Relaxed structures: Cu2CdSiS3Te

In Cu2CdSiS3Te, one S atom in 12 (site 1 of 2) was replaced by P, As or Bi. All runs used one cell of 32 atoms, in which the atoms and the lattice relaxed.

Cu2CdSiS3Te (Cm), relaxed in r2SCAN:
{"group": "Cm", "cell": {"a": 7.998, "b": 7.935, "c": 6.552, "beta": 125.74}, "sites": [["Cd", "2a", 0.4913, 0, 0.4561], ["Cu", "4b", 0.0014, 0.2243, 0.9995], ["S", "2a", 0.3834, 0.5, 0.7243], ["S", "4b", 0.3508, 0.2834, 0.2143], ["Si", "2a", 0.4627, 0.5, 0.4613], ["Te", "2a", 0.3467, 0, 0.7507]]}

Cu2CdSiS3Te (Cm), relaxed in PBEsol:
{"group": "Cm", "cell": {"a": 7.917, "b": 7.856, "c": 6.507, "beta": 125.64}, "sites": [["Cd", "2a", 0.4905, 0, 0.4561], ["Cu", "4b", 0.0025, 0.2231, 0.0004], ["S", "2a", 0.3826, 0.5, 0.7272], ["S", "4b", 0.3494, 0.2811, 0.2103], ["Si", "2a", 0.4625, 0.5, 0.4613], ["Te", "2a", 0.349, 0, 0.754]]}

Cu2CdSiS3Te (Cm), relaxed in r2SCAN+D4:
{"group": "Cm", "cell": {"a": 7.967, "b": 7.904, "c": 6.521, "beta": 125.77}, "sites": [["Cd", "2a", 0.4908, 0, 0.4552], ["Cu", "4b", 0.0018, 0.224, 0.9999], ["S", "2a", 0.3831, 0.5, 0.7247], ["S", "4b", 0.3505, 0.2832, 0.2137], ["Si", "2a", 0.4628, 0.5, 0.4616], ["Te", "2a", 0.3472, 0, 0.7512]]}

Cu2CdSiS3Te (Cm), relaxed in HISS:
{"group": "Cm", "cell": {"a": 8.009, "b": 7.907, "c": 6.6, "beta": 125.65}, "sites": [["Cd", "2a", 0.4919, 0, 0.4604], ["Cu", "4b", 0.0006, 0.2245, 0.9981], ["S", "2a", 0.3799, 0.5, 0.7149], ["S", "4b", 0.3547, 0.2838, 0.2207], ["Si", "2a", 0.4631, 0.5, 0.4611], ["Te", "2a", 0.3429, 0, 0.7461]]}

P substituting for S (site 1 of 2) in Cu2CdSiS3Te (Cm), 1 in 12, relaxed in r2SCAN:
32
Lattice="-8.0238 0 0.0134 3.8524 7.8764 -5.3601 3.8524 -7.8764 -5.3601" pbc="T T T"
Cd 1.919 0 -8.245
Si 5.598 0 -8.231
S -0.02 -3.928 -6.841
P 3.935 0 -6.807
S -0.02 3.928 -6.841
Te 3.587 -3.887 -6.682
Te -0.41 0 -6.741
Te 3.587 3.887 -6.682
Cu 3.859 -6.107 -5.385
Cu -0.153 -2.149 -5.364
Cu -0.153 2.149 -5.364
Cu 3.859 6.107 -5.385
Cu -0.129 -5.688 -5.349
Cu -4.164 -1.689 -5.34
Cu -4.164 1.689 -5.34
Cu -0.129 5.688 -5.349
S 1.85 -6.163 -4.236
S -2.183 -5.635 -4.239
S -2.167 -2.237 -4.187
S 1.81 -1.724 -4.176
S 1.81 1.724 -4.176
S -2.167 2.237 -4.187
S -2.183 5.635 -4.239
S 1.85 6.163 -4.236
Si -2.237 -3.961 -2.888
Cd 2.024 -3.974 -2.896
Cd -2.018 0 -2.904
Si 1.772 0 -2.875
Si -2.237 3.961 -2.888
Cd 2.024 3.974 -2.896
S 0.115 0 -1.49
Te -4.291 0 -1.319

P substituting for S (site 1 of 2) in Cu2CdSiS3Te (Cm), 1 in 12, relaxed in PBEsol:
32
Lattice="-7.9368 0 0.0186 3.8142 7.7933 -5.3363 3.8142 -7.7933 -5.3363" pbc="T T T"
Cd 1.891 0 -8.213
Si 5.53 0 -8.193
S -0.033 -3.885 -6.795
P 3.877 0 -6.759
S -0.033 3.885 -6.795
Te -0.399 0 -6.693
Te 3.562 -3.846 -6.633
Te 3.562 3.846 -6.633
Cu 3.83 -6.054 -5.358
Cu 3.83 6.054 -5.358
Cu -0.118 -5.617 -5.322
Cu -0.143 -2.136 -5.335
Cu -4.113 -1.676 -5.279
Cu -4.113 1.676 -5.279
Cu -0.143 2.136 -5.335
Cu -0.118 5.617 -5.322
S 1.839 -6.084 -4.237
S -2.147 -5.594 -4.239
S -2.136 -2.198 -4.19
S 1.796 -1.725 -4.178
S 1.796 1.725 -4.178
S -2.136 2.198 -4.19
S -2.147 5.594 -4.239
S 1.839 6.084 -4.237
Si -2.21 -3.92 -2.871
Cd 1.996 -3.933 -2.886
Cd -2.002 0 -2.894
Si 1.754 0 -2.863
Si -2.21 3.92 -2.871
Cd 1.996 3.933 -2.886
S 0.097 0 -1.472
Te -4.235 0 -1.293

P substituting for S (site 1 of 2) in Cu2CdSiS3Te (Cm), 1 in 12, relaxed in r2SCAN+D4:
32
Lattice="-7.9925 0 0.0137 3.8377 7.8433 -5.3337 3.8377 -7.8433 -5.3337" pbc="T T T"
Cd 1.914 0 -8.209
Si 5.575 0 -8.189
S -0.024 -3.911 -6.807
P 3.918 0 -6.768
S -0.024 3.911 -6.807
Te -0.404 0 -6.706
Te 3.574 -3.872 -6.645
Te 3.574 3.872 -6.645
Cu 3.846 -6.085 -5.358
Cu 3.846 6.085 -5.358
Cu -0.128 -5.661 -5.321
Cu -0.151 -2.143 -5.336
Cu -4.147 -1.684 -5.304
Cu -4.147 1.684 -5.304
Cu -0.151 2.143 -5.336
Cu -0.128 5.661 -5.321
S 1.843 -6.137 -4.219
S -2.174 -5.615 -4.221
S -2.158 -2.226 -4.171
S 1.803 -1.721 -4.158
S 1.803 1.721 -4.158
S -2.158 2.226 -4.171
S -2.174 5.615 -4.221
S 1.843 6.137 -4.219
Cd 2.014 -3.958 -2.885
Si -2.227 -3.945 -2.872
Cd -2.01 0 -2.895
Si 1.765 0 -2.86
Si -2.227 3.945 -2.872
Cd 2.014 3.958 -2.885
S 0.111 0 -1.481
Te -4.272 0 -1.309

P substituting for S (site 1 of 2) in Cu2CdSiS3Te (Cm), 1 in 12, relaxed in HSE06:
32
Lattice="-8.0734 0 0.0175 3.8789 7.8517 -5.4261 3.8789 -7.8517 -5.4261" pbc="T T T"
Si 5.662 0 -8.355
Cd 1.904 0 -8.345
S -0.003 -3.914 -6.963
P 3.965 0 -6.958
S -0.003 3.914 -6.963
Te 3.602 -3.832 -6.782
Te -0.422 0 -6.84
Te 3.602 3.832 -6.782
Cu 3.884 -6.067 -5.462
Cu 3.884 6.067 -5.462
Cu -0.129 -5.669 -5.413
Cu -0.152 -2.14 -5.425
Cu -4.197 -1.634 -5.387
Cu -4.197 1.634 -5.387
Cu -0.152 2.14 -5.425
Cu -0.129 5.669 -5.413
S 1.871 -6.138 -4.275
S -2.195 -5.613 -4.278
S -2.195 5.613 -4.278
S 1.871 6.138 -4.275
S -2.169 -2.224 -4.207
S 1.831 -1.718 -4.198
S 1.831 1.718 -4.198
S -2.169 2.224 -4.207
Si -2.244 -3.952 -2.925
Cd 2.037 -3.963 -2.907
Cd -2.038 0 -2.897
Si 1.787 0 -2.9
Si -2.244 3.952 -2.925
Cd 2.037 3.963 -2.907
S 0.125 0 -1.535
Te -4.333 0 -1.343

As substituting for S (site 1 of 2) in Cu2CdSiS3Te (Cm), 1 in 12, relaxed in r2SCAN:
32
Lattice="-8.0487 0 0.0161 3.8663 7.8875 -5.3764 3.8663 -7.8875 -5.3764" pbc="T T T"
Cd 1.871 0 -8.332
Si 5.638 0 -8.29
S -0.004 -3.926 -6.865
S -0.004 3.926 -6.865
Te -0.415 0 -6.771
As 3.903 0 -6.789
Te 3.615 -3.89 -6.72
Te 3.615 3.89 -6.72
Cu 3.88 -6.105 -5.418
Cu -0.119 -5.695 -5.378
Cu -0.162 -2.145 -5.384
Cu -0.162 2.145 -5.384
Cu -0.119 5.695 -5.378
Cu 3.88 6.105 -5.418
Cu -4.192 -1.792 -5.252
Cu -4.192 1.792 -5.252
S 1.869 -6.169 -4.271
S -2.182 -5.629 -4.274
S -2.182 5.629 -4.274
S 1.869 6.169 -4.271
S -2.164 -2.239 -4.183
S 1.792 -1.731 -4.172
S 1.792 1.731 -4.172
S -2.164 2.239 -4.183
Si -2.234 -3.974 -2.897
Cd 2.051 -3.993 -2.907
Cd -2.021 0 -2.895
Si 1.773 0 -2.877
Si -2.234 3.974 -2.897
Cd 2.051 3.993 -2.907
S 0.119 0 -1.487
Te -4.307 0 -1.325

As substituting for S (site 1 of 2) in Cu2CdSiS3Te (Cm), 1 in 12, relaxed in PBEsol:
32
Lattice="-7.9655 0 0.0179 3.8275 7.7938 -5.3567 3.8275 -7.7938 -5.3567" pbc="T T T"
Cd 1.835 0 -8.314
Si 5.568 0 -8.26
S -0.017 -3.878 -6.826
As 3.838 0 -6.751
S -0.017 3.878 -6.826
Te 3.593 -3.834 -6.681
Te -0.411 0 -6.734
Te 3.593 3.834 -6.681
Cu 3.85 -6.038 -5.397
Cu -0.107 -5.616 -5.354
Cu -0.156 -2.13 -5.362
Cu -0.156 2.13 -5.362
Cu -0.107 5.616 -5.354
Cu 3.85 6.038 -5.397
Cu -4.145 -1.769 -5.193
Cu -4.145 1.769 -5.193
S 1.857 -6.079 -4.278
S -2.15 -5.58 -4.284
S -2.15 5.58 -4.284
S 1.857 6.079 -4.278
S -2.134 -2.197 -4.186
S 1.771 -1.729 -4.177
S 1.771 1.729 -4.177
S -2.134 2.197 -4.186
Si -2.207 -3.931 -2.883
Cd 2.03 -3.946 -2.9
Cd -2.007 0 -2.884
Si 1.752 0 -2.865
Si -2.207 3.931 -2.883
Cd 2.03 3.946 -2.9
S 0.098 0 -1.47
Te -4.257 0 -1.303

As substituting for S (site 1 of 2) in Cu2CdSiS3Te (Cm), 1 in 12, relaxed in r2SCAN+D4:
32
Lattice="-8.0174 0 0.0159 3.8511 7.8527 -5.3506 3.8511 -7.8527 -5.3506" pbc="T T T"
Cd 1.863 0 -8.3
Si 5.614 0 -8.25
S -0.007 -3.908 -6.831
As 3.885 0 -6.755
S -0.007 3.908 -6.831
Te 3.603 -3.871 -6.685
Te -0.412 0 -6.739
Te 3.603 3.871 -6.685
Cu 3.867 -6.079 -5.392
Cu -0.117 -5.667 -5.35
Cu -0.16 -2.138 -5.357
Cu -0.16 2.138 -5.357
Cu -0.117 5.667 -5.35
Cu 3.867 6.079 -5.392
Cu -4.175 -1.782 -5.217
Cu -4.175 1.782 -5.217
S 1.862 -6.14 -4.255
S -2.173 -5.607 -4.259
S -2.173 5.607 -4.259
S 1.862 6.14 -4.255
S -2.154 -2.227 -4.165
S 1.783 -1.726 -4.154
S 1.783 1.726 -4.154
S -2.154 2.227 -4.165
Si -2.224 -3.958 -2.881
Cd 2.043 -3.975 -2.896
Cd -2.014 0 -2.884
Si 1.764 0 -2.862
Si -2.224 3.958 -2.881
Cd 2.043 3.975 -2.896
S 0.114 0 -1.478
Te -4.29 0 -1.317

As substituting for S (site 1 of 2) in Cu2CdSiS3Te (Cm), 1 in 12, relaxed in HSE06:
32
Lattice="-8.0976 0 0.0225 3.8938 7.862 -5.4467 3.8938 -7.862 -5.4467" pbc="T T T"
Cd 1.86 0 -8.432
Si 5.697 0 -8.419
S 0.01 -3.913 -6.994
S 0.01 3.913 -6.994
Te -0.426 0 -6.878
As 3.936 0 -6.941
Te 3.628 -3.832 -6.825
Te 3.628 3.832 -6.825
Cu 3.903 -6.064 -5.505
Cu -0.155 -2.137 -5.453
Cu -0.155 2.137 -5.453
Cu 3.903 6.064 -5.505
Cu -0.119 -5.674 -5.442
Cu -0.119 5.674 -5.442
Cu -4.205 -1.739 -5.295
Cu -4.205 1.739 -5.295
S 1.892 -6.143 -4.314
S -2.197 -5.606 -4.314
S -2.197 5.606 -4.314
S 1.892 6.143 -4.314
S -2.16 -2.226 -4.203
S 1.817 -1.722 -4.199
S 1.817 1.722 -4.199
S -2.16 2.226 -4.203
Si -2.241 -3.966 -2.934
Cd 2.055 -3.98 -2.923
Cd -2.043 0 -2.889
Si 1.786 0 -2.905
Si -2.241 3.966 -2.934
Cd 2.055 3.98 -2.923
S 0.128 0 -1.536
Te -4.35 0 -1.348

Bi substituting for S (site 1 of 2) in Cu2CdSiS3Te (Cm), 1 in 12, spin-polarized, relaxed in r2SCAN:
32
Lattice="-8.1076 0 0.0271 3.9019 7.9282 -5.4224 3.9019 -7.9282 -5.4224" pbc="T T T"
Cd 1.781 0 -8.574
Si 5.719 0 -8.461
S 0.044 -3.92 -6.929
Te -0.416 0 -6.887
S 0.044 3.92 -6.929
Te 3.69 -3.897 -6.812
Te 3.69 3.897 -6.812
Bi 3.818 0 -6.704
Cu 3.953 -6.115 -5.503
Cu -0.077 -5.715 -5.461
Cu -0.077 5.715 -5.461
Cu 3.953 6.115 -5.503
Cu -0.198 -2.128 -5.45
Cu -0.198 2.128 -5.45
Cu -4.291 -2.067 -5.009
Cu -4.291 2.067 -5.009
S 1.932 -6.193 -4.379
S -2.166 -5.619 -4.368
S -2.166 5.619 -4.368
S 1.932 6.193 -4.379
S -2.164 -2.256 -4.166
S 1.732 -1.754 -4.156
S 1.732 1.754 -4.156
S -2.164 2.256 -4.166
Cd -5.991 -4.066 -2.913
Si -2.213 -4.023 -2.917
Cd -2.024 0 -2.88
Si 1.771 0 -2.882
Si -2.213 4.023 -2.917
Cd -5.991 4.066 -2.913
S 0.13 0 -1.487
Te -4.343 0 -1.341

Bi substituting for S (site 1 of 2) in Cu2CdSiS3Te (Cm), 1 in 12, spin-polarized, relaxed in PBEsol (doubtful):
32
Lattice="-8.0115 0 0.0265 3.8554 7.8362 -5.398 3.8554 -7.8362 -5.398" pbc="T T T"
Cd 1.73 0 -8.553
Si 5.618 0 -8.415
S 0.035 -3.871 -6.878
S 0.035 3.871 -6.878
Te 3.672 -3.843 -6.766
Te -0.422 0 -6.844
Te 3.672 3.843 -6.766
Bi 3.732 0 -6.656
Cu -4.091 -6.05 -5.452
Cu -4.091 6.05 -5.452
Cu -0.058 -5.638 -5.435
Cu -0.204 -2.11 -5.423
Cu -0.204 2.11 -5.423
Cu -0.058 5.638 -5.435
Cu -4.247 -2.038 -4.966
Cu -4.247 2.038 -4.966
S 1.92 -6.108 -4.38
S -2.121 -5.57 -4.376
S -2.121 5.57 -4.376
S 1.92 6.108 -4.38
S -2.142 -2.218 -4.166
S 1.691 -1.754 -4.151
S 1.691 1.754 -4.151
S -2.142 2.218 -4.166
Cd -5.904 -4.021 -2.911
Si -2.177 -3.981 -2.899
Cd -2.007 0 -2.875
Si 1.747 0 -2.866
Cd -5.904 4.021 -2.911
Si -2.177 3.981 -2.899
S 0.106 0 -1.465
Te -4.284 0 -1.317

Bi substituting for S (site 1 of 2) in Cu2CdSiS3Te (Cm), 1 in 12, spin-polarized, relaxed in r2SCAN+D4:
32
Lattice="-8.0743 0 0.0256 3.885 7.892 -5.396 3.885 -7.892 -5.396" pbc="T T T"
Cd 1.773 0 -8.546
Si 5.69 0 -8.418
S 0.042 -3.901 -6.893
Te -0.413 0 -6.856
S 0.042 3.901 -6.893
Te 3.679 -3.876 -6.778
Te 3.679 3.876 -6.778
Bi 3.794 0 -6.666
Cu 3.938 -6.086 -5.474
Cu 3.938 6.086 -5.474
Cu -0.074 -5.686 -5.434
Cu -0.201 -2.119 -5.423
Cu -0.201 2.119 -5.423
Cu -0.074 5.686 -5.434
Cu -4.276 -2.058 -4.977
Cu -4.276 2.058 -4.977
S 1.922 -6.163 -4.361
S -2.155 -5.594 -4.354
S -2.155 5.594 -4.354
S 1.922 6.163 -4.361
S -2.155 -2.242 -4.148
S 1.716 -1.749 -4.138
S 1.716 1.749 -4.138
S -2.155 2.242 -4.148
Cd -5.962 -4.046 -2.905
Si -2.201 -4.005 -2.902
Cd -2.016 0 -2.866
Si 1.76 0 -2.866
Cd -5.962 4.046 -2.905
Si -2.201 4.005 -2.902
S 0.124 0 -1.475
Te -4.326 0 -1.333

Bi substituting for S (site 1 of 2) in Cu2CdSiS3Te (Cm), 1 in 12, spin-polarized, relaxed in HSE06:
32
Lattice="-8.1567 0 0.037 3.9319 7.9106 -5.4933 3.9319 -7.9106 -5.4933" pbc="T T T"
Cd 1.789 0 -8.666
Si 5.782 0 -8.584
S 0.053 -3.915 -7.065
S 0.053 3.915 -7.065
Te -0.415 0 -6.998
Te 3.695 -3.846 -6.913
Te 3.695 3.846 -6.913
Bi 3.869 0 -6.843
Cu 3.97 -6.078 -5.593
Cu 3.97 6.078 -5.593
Cu -0.079 -5.702 -5.523
Cu -0.18 -2.122 -5.527
Cu -0.18 2.122 -5.527
Cu -0.079 5.702 -5.523
Cu -4.283 -2.027 -5.045
Cu -4.283 2.027 -5.045
S 1.952 -6.176 -4.415
S -2.181 -5.603 -4.4
S -2.181 5.603 -4.4
S 1.952 6.176 -4.415
S -2.151 -2.246 -4.189
S 1.767 -1.745 -4.188
S 1.767 1.745 -4.188
S -2.151 2.246 -4.189
Cd 2.102 -4.056 -2.952
Si -2.224 -4.014 -2.954
Si -2.224 4.014 -2.954
Cd 2.102 4.056 -2.952
Cd -2.046 0 -2.876
Si 1.787 0 -2.914
S 0.139 0 -1.536
Te -4.384 0 -1.363

Bi substituting for S (site 1 of 2) in Cu2CdSiS3Te (Cm), 1 in 12, spin-polarized, relaxed in HISS:
32
Lattice="-8.1279 0 0.0414 3.9211 7.8708 -5.488 3.9211 -7.8708 -5.488" pbc="T T T"
Cd 1.78 0 -8.655
Si 5.777 0 -8.582
S 0.057 -3.895 -7.069
S 0.057 3.895 -7.069
Te -0.408 0 -6.995
Te 3.683 -3.819 -6.914
Bi 3.867 0 -6.862
Te 3.683 3.819 -6.914
Cu 3.953 -6.042 -5.593
Cu 3.953 6.042 -5.593
Cu -0.082 -5.673 -5.516
Cu -0.174 -2.11 -5.514
Cu -0.174 2.11 -5.514
Cu -0.082 5.673 -5.516
Cu -4.261 -2.006 -5.041
Cu -4.261 2.006 -5.041
S 1.948 -6.143 -4.399
S -2.176 -5.575 -4.38
S -2.176 5.575 -4.38
S 1.948 6.143 -4.399
S -2.14 -2.235 -4.17
S 1.77 -1.734 -4.172
S 1.77 1.734 -4.172
S -2.14 2.235 -4.17
Si -2.215 -3.994 -2.948
Cd 2.092 -4.031 -2.944
Cd -2.034 0 -2.865
Si 1.783 0 -2.909
Si -2.215 3.994 -2.948
Cd 2.092 4.031 -2.944
S 0.144 0 -1.543
Te -4.367 0 -1.368
